Monoclinic AgIn4AuSn4 from first principles

This crystal was derived from CuIn4AuSn4 (C2; itself made from AuSn4 by substitution) by replacing Cu by Ag.

Method
GPAW relaxed the cell in PBEsol, with GPAW's PBE PAW data sets, plane waves to 600 eV, Gaussian smearing of 0.1 eV. A copy was also relaxed with the machine-learned potential PET-OMat-S and PBE (VASP).

Computing times, on virtual CPUs of a shared server
Method | k-points | One run
PBEsol (GPAW) | 5×5×5 | 85 s on 8 CPUs
PBE (VASP) | 5×5×5 | not given
LAK (VASP) | 5×5×5 | not given
PET-OMat-S | n/a | under 1 s on 1 CPU
One run is the wall time to compute the 10-atom cell from scratch, at fixed geometry with those k-points, plus any analysis of its bands, orbitals and charges, which differs between methods.

The density of states is a broadened average over interpolated bands, and can be 20% or more from the value at the Fermi level itself.

Structure
The crystal is monoclinic (C2). Its primitive cell in extended XYZ format, in Å:
10
Lattice="3.2037 -6.0009 0.0045 3.2037 6.0009 0.0045 0.0076 0 6.3474" pbc="T T T"
Ag 3.204 5.925 0.005
In 5.304 -1.69 4.308
In 1.111 -1.69 2.048
In 2.096 -1.691 5.229
In 4.319 -1.691 1.128
Sn 4.286 1.484 5.294
Sn 2.129 1.484 1.063
Sn 1.083 1.496 4.228
Sn 5.332 1.496 2.128
Au 3.208 -0.086 3.178

Stability
At 0 K, PET-OMat-S finds no imaginary vibration in a supercell of 80 atoms.

Properties
Method | Formation energy (eV/atom) | Volume per atom (Å³) | Bulk modulus (GPa) | Density of states at E_F (states/eV per atom)
PBEsol | −0.070 | 24.41 | n/a | 0.42
PET-OMat-S | −0.066 | 26.10 | 46 | n/a
PBE | −0.040 | 26.13 | n/a | 0.47

It has no band gap in PBEsol.